Relaxed structures: Zr3NbCu2

In Zr3NbCu2, one Nb atom in 4 was replaced by Sc, Ta or W. All runs used one cell of 24 atoms, in which the atoms and the lattice relaxed.

Zr3NbCu2 (P4/mmm), relaxed in r2SCAN (our DFT code) (doubtful: the k-mesh, or the interpolation on it, may be too coarse):
{"group": "P4/mmm", "cell": {"a": 3.294, "c": 10.156}, "sites": [["Cu", "2h", 0.5, 0.5, 0.1647], ["Nb", "1d", 0.5, 0.5, 0.5], ["Zr", "1a", 0, 0, 0], ["Zr", "2g", 0, 0, 0.325]]}

Zr3NbCu2 (P4/mmm), relaxed in PBEsol (our DFT code):
{"group": "P4/mmm", "cell": {"a": 3.274, "c": 9.955}, "sites": [["Cu", "2h", 0.5, 0.5, 0.1658], ["Nb", "1d", 0.5, 0.5, 0.5], ["Zr", "1a", 0, 0, 0], ["Zr", "2g", 0, 0, 0.3263]]}

Zr3NbCu2 (P4/mmm), relaxed in SG4 (VASP):
{"group": "P4/mmm", "cell": {"a": 3.274, "c": 10.011}, "sites": [["Cu", "2h", 0.5, 0.5, 0.1653], ["Nb", "1d", 0.5, 0.5, 0.5], ["Zr", "1a", 0, 0, 0], ["Zr", "2g", 0, 0, 0.326]]}

Sc substituting for Nb in Zr3NbCu2 (P4/mmm), 1 in 4, relaxed in r2SCAN (our DFT code):
{"group": "I4/mmm", "cell": {"a": 6.421, "c": 21.625}, "sites": [["Cu", "4e", 0, 0, 0.1689], ["Cu", "4e", 0, 0, 0.3276], ["Cu", "8g", 0, 0.5, 0.1713], ["Nb", "2b", 0, 0, 0.5], ["Nb", "4c", 0, 0.5, 0], ["Sc", "2a", 0, 0, 0], ["Zr", "8f", 0.25, 0.25, 0.25], ["Zr", "16m", 0.2477, 0.2477, 0.4071]]}

Sc substituting for Nb in Zr3NbCu2 (P4/mmm), 1 in 4, relaxed in PBEsol (our DFT code):
{"group": "I4/mmm", "cell": {"a": 6.347, "c": 21.446}, "sites": [["Cu", "4e", 0, 0, 0.1714], ["Cu", "4e", 0, 0, 0.3319], ["Cu", "8g", 0, 0.5, 0.1702], ["Nb", "2a", 0, 0, 0], ["Nb", "4c", 0, 0.5, 0], ["Sc", "2b", 0, 0, 0.5], ["Zr", "8f", 0.25, 0.25, 0.25], ["Zr", "16m", 0.2478, 0.2478, 0.0924]]}

Sc substituting for Nb in Zr3NbCu2 (P4/mmm), 1 in 4, relaxed in SG4 (VASP):
{"group": "I4/mmm", "cell": {"a": 6.357, "c": 21.49}, "sites": [["Cu", "4e", 0, 0, 0.1718], ["Cu", "4e", 0, 0, 0.3315], ["Cu", "8g", 0, 0.5, 0.1705], ["Nb", "2a", 0, 0, 0], ["Nb", "4c", 0, 0.5, 0], ["Sc", "2b", 0, 0, 0.5], ["Zr", "8f", 0.25, 0.25, 0.25], ["Zr", "16m", 0.2476, 0.2476, 0.0924]]}

Ta substituting for Nb in Zr3NbCu2 (P4/mmm), 1 in 4, relaxed in r2SCAN (our DFT code) (doubtful: the k-mesh, or the interpolation on it, may be too coarse):
{"group": "I4/mmm", "cell": {"a": 6.463, "c": 21.189}, "sites": [["Cu", "4e", 0, 0, 0.1694], ["Cu", "4e", 0, 0, 0.331], ["Cu", "8g", 0, 0.5, 0.1693], ["Nb", "2a", 0, 0, 0], ["Nb", "4c", 0, 0.5, 0], ["Ta", "2b", 0, 0, 0.5], ["Zr", "8f", 0.25, 0.25, 0.25], ["Zr", "16m", 0.2497, 0.2497, 0.4096]]}

Ta substituting for Nb in Zr3NbCu2 (P4/mmm), 1 in 4, relaxed in PBEsol (our DFT code):
{"group": "I4/mmm", "cell": {"a": 6.532, "c": 20.04}, "sites": [["Cu", "4e", 0, 0, 0.1678], ["Cu", "4e", 0, 0, 0.3332], ["Cu", "8g", 0, 0.5, 0.1675], ["Nb", "2a", 0, 0, 0], ["Nb", "4c", 0, 0.5, 0], ["Ta", "2b", 0, 0, 0.5], ["Zr", "8f", 0.25, 0.25, 0.25], ["Zr", "16m", 0.2497, 0.2497, 0.0872]]}

Ta substituting for Nb in Zr3NbCu2 (P4/mmm), 1 in 4, relaxed in SG4 (VASP):
{"group": "I4/mmm", "cell": {"a": 6.532, "c": 20.145}, "sites": [["Cu", "4e", 0, 0, 0.1679], ["Cu", "4e", 0, 0, 0.3331], ["Cu", "8g", 0, 0.5, 0.1676], ["Nb", "2a", 0, 0, 0], ["Nb", "4c", 0, 0.5, 0], ["Ta", "2b", 0, 0, 0.5], ["Zr", "8f", 0.25, 0.25, 0.25], ["Zr", "16m", 0.2497, 0.2497, 0.0873]]}

W substituting for Nb in Zr3NbCu2 (P4/mmm), 1 in 4, relaxed in r2SCAN (our DFT code):
{"group": "I4/mmm", "cell": {"a": 6.612, "c": 20.016}, "sites": [["Cu", "4e", 0, 0, 0.1665], ["Cu", "4e", 0, 0, 0.3312], ["Cu", "8g", 0, 0.5, 0.1673], ["Nb", "2a", 0, 0, 0], ["Nb", "4c", 0, 0.5, 0], ["W", "2b", 0, 0, 0.5], ["Zr", "8f", 0.25, 0.25, 0.25], ["Zr", "16m", 0.2466, 0.2466, 0.4143]]}

W substituting for Nb in Zr3NbCu2 (P4/mmm), 1 in 4, relaxed in PBEsol (our DFT code):
{"group": "I4/mmm", "cell": {"a": 6.564, "c": 19.699}, "sites": [["Cu", "4e", 0, 0, 0.1663], ["Cu", "4e", 0, 0, 0.3316], ["Cu", "8g", 0, 0.5, 0.1671], ["Nb", "2a", 0, 0, 0], ["Nb", "4c", 0, 0.5, 0], ["W", "2b", 0, 0, 0.5], ["Zr", "8f", 0.25, 0.25, 0.25], ["Zr", "16m", 0.2468, 0.2468, 0.4144]]}

W substituting for Nb in Zr3NbCu2 (P4/mmm), 1 in 4, relaxed in SG4 (VASP):
{"group": "I4/mmm", "cell": {"a": 6.567, "c": 19.78}, "sites": [["Cu", "4e", 0, 0, 0.1664], ["Cu", "4e", 0, 0, 0.3316], ["Cu", "8g", 0, 0.5, 0.1671], ["Nb", "2a", 0, 0, 0], ["Nb", "4c", 0, 0.5, 0], ["W", "2b", 0, 0, 0.5], ["Zr", "8f", 0.25, 0.25, 0.25], ["Zr", "16m", 0.2469, 0.2469, 0.4144]]}
